Relaxed structures: TiCoPtAl

The amount of Sc in TiCoPtAl was varied, by putting it in place of one Ti atom in cells of 32 and 16 atoms. In each cell the atoms and the lattice relaxed.

Sc substituting for Ti in TiCoPtAl (Pmmm), 25% Sc, spin-polarized, relaxed in PBE (Quantum ESPRESSO):
{"group": "Immm", "cell": {"a": 6.674, "b": 8.152, "c": 8.43}, "sites": [["Al", "8l", 0, 0.2492, 0.2515], ["Co", "8n", 0.2356, 0.2438, 0.5], ["Pt", "8m", 0.2445, 0.5, 0.2472], ["Sc", "2a", 0, 0, 0], ["Ti", "2b", 0, 0.5, 0.5], ["Ti", "2c", 0, 0, 0.5], ["Ti", "2d", 0, 0.5, 0]]}
